Relaxed structures: Zr2Si

In Zr2Si, one Zr atom in 16 was replaced by Ti or Nb. All runs used one cell of 24 atoms, in which the atoms and the lattice relaxed.

Zr2Si (I4/mcm), relaxed in HISS:
{"group": "I4/mcm", "cell": {"a": 6.624, "c": 5.261}, "sites": [["Si", "4a", 0, 0, 0.25], ["Zr", "8h", 0.1569, 0.3431, 0]]}

Ti substituting for Zr in Zr2Si (I4/mcm), 1 in 16, relaxed in r2SCAN:
{"group": "Imm2", "cell": {"a": 9.316, "b": 10.553, "c": 9.358}, "sites": [["Si", "8e", 0.2464, 0.1228, 0.7508], ["Si", "8e", 0.25, 0.3752, 0.7503], ["Ti", "2a", 0, 0, 0.8406], ["Zr", "2a", 0, 0, 0.1528], ["Zr", "2b", 0, 0.5, 0.1583], ["Zr", "2b", 0, 0.5, 0.8431], ["Zr", "4c", 0.1571, 0, 0.5], ["Zr", "4c", 0.1579, 0.5, 0.5002], ["Zr", "4d", 0, 0.249, 0.6581], ["Zr", "4d", 0, 0.2508, 0.3424], ["Zr", "8e", 0.1572, 0.249, 0.9998]]}

Ti substituting for Zr in Zr2Si (I4/mcm), 1 in 16, relaxed in PBEsol:
{"group": "Imm2", "cell": {"a": 9.206, "b": 10.497, "c": 9.254}, "sites": [["Si", "8e", 0.2462, 0.1229, 0.7509], ["Si", "8e", 0.2499, 0.1249, 0.2504], ["Ti", "2a", 0, 0, 0.8397], ["Zr", "2a", 0, 0, 0.1528], ["Zr", "2b", 0, 0.5, 0.1586], ["Zr", "2b", 0, 0.5, 0.843], ["Zr", "4c", 0.1571, 0, 0.5], ["Zr", "4c", 0.1581, 0.5, 0.5003], ["Zr", "4d", 0, 0.2492, 0.658], ["Zr", "4d", 0, 0.251, 0.3422], ["Zr", "8e", 0.1573, 0.249, 0]]}

Ti substituting for Zr in Zr2Si (I4/mcm), 1 in 16, relaxed in HSE06:
{"group": "Imm2", "cell": {"a": 9.306, "b": 10.506, "c": 9.341}, "sites": [["Si", "8e", 0.2466, 0.1229, 0.7508], ["Si", "8e", 0.2499, 0.3751, 0.7503], ["Ti", "2a", 0, 0, 0.8418], ["Zr", "2a", 0, 0, 0.1522], ["Zr", "2b", 0, 0.5, 0.1577], ["Zr", "2b", 0, 0.5, 0.8435], ["Zr", "4c", 0.1567, 0, 0.5001], ["Zr", "4c", 0.1573, 0.5, 0.5001], ["Zr", "4d", 0, 0.2487, 0.6577], ["Zr", "4d", 0, 0.2507, 0.343], ["Zr", "8e", 0.1566, 0.2489, 0.9997]]}

Nb substituting for Zr in Zr2Si (I4/mcm), 1 in 16, relaxed in r2SCAN:
{"group": "Imm2", "cell": {"a": 9.293, "b": 10.579, "c": 9.356}, "sites": [["Nb", "2a", 0, 0, 0.8392], ["Si", "8e", 0.2464, 0.1225, 0.7509], ["Si", "8e", 0.25, 0.1248, 0.2503], ["Zr", "2a", 0, 0, 0.152], ["Zr", "2b", 0, 0.5, 0.1588], ["Zr", "2b", 0, 0.5, 0.8431], ["Zr", "4c", 0.1569, 0, 0.5003], ["Zr", "4c", 0.159, 0.5, 0.4999], ["Zr", "4d", 0, 0.2487, 0.6585], ["Zr", "4d", 0, 0.2514, 0.3427], ["Zr", "8e", 0.1578, 0.2496, 0.9997]]}

Nb substituting for Zr in Zr2Si (I4/mcm), 1 in 16, relaxed in PBEsol:
{"group": "Imm2", "cell": {"a": 9.193, "b": 10.515, "c": 9.253}, "sites": [["Nb", "2a", 0, 0, 0.839], ["Si", "8e", 0.2465, 0.1227, 0.7509], ["Si", "8e", 0.2499, 0.1249, 0.2504], ["Zr", "2a", 0, 0, 0.1518], ["Zr", "2b", 0, 0.5, 0.159], ["Zr", "2b", 0, 0.5, 0.8431], ["Zr", "4c", 0.1569, 0, 0.5003], ["Zr", "4c", 0.1592, 0.5, 0.5], ["Zr", "4d", 0, 0.2489, 0.6583], ["Zr", "4d", 0, 0.2515, 0.3426], ["Zr", "8e", 0.1579, 0.2495, 0.9998]]}

Nb substituting for Zr in Zr2Si (I4/mcm), 1 in 16, relaxed in HSE06:
{"group": "Imm2", "cell": {"a": 9.277, "b": 10.532, "c": 9.342}, "sites": [["Nb", "2a", 0, 0, 0.8398], ["Si", "8e", 0.2463, 0.1227, 0.7509], ["Si", "8e", 0.2499, 0.3751, 0.7503], ["Zr", "2a", 0, 0, 0.1517], ["Zr", "2b", 0, 0.5, 0.1583], ["Zr", "2b", 0, 0.5, 0.8434], ["Zr", "4c", 0.1565, 0, 0.5004], ["Zr", "4c", 0.1586, 0.5, 0.4998], ["Zr", "4d", 0, 0.2486, 0.6581], ["Zr", "4d", 0, 0.2513, 0.3434], ["Zr", "8e", 0.1573, 0.2496, 0.9996]]}

Nb substituting for Zr in Zr2Si (I4/mcm), 1 in 16, relaxed in HISS:
{"group": "Imm2", "cell": {"a": 9.281, "b": 10.502, "c": 9.346}, "sites": [["Nb", "2a", 0, 0, 0.8399], ["Si", "8e", 0.2463, 0.1227, 0.7509], ["Si", "8e", 0.2499, 0.375, 0.7503], ["Zr", "2a", 0, 0, 0.1521], ["Zr", "2b", 0, 0.5, 0.1582], ["Zr", "2b", 0, 0.5, 0.8433], ["Zr", "4c", 0.1565, 0, 0.5005], ["Zr", "4c", 0.1585, 0.5, 0.4998], ["Zr", "4d", 0, 0.2485, 0.6581], ["Zr", "4d", 0, 0.2512, 0.3435], ["Zr", "8e", 0.1572, 0.2496, 0.9995]]}
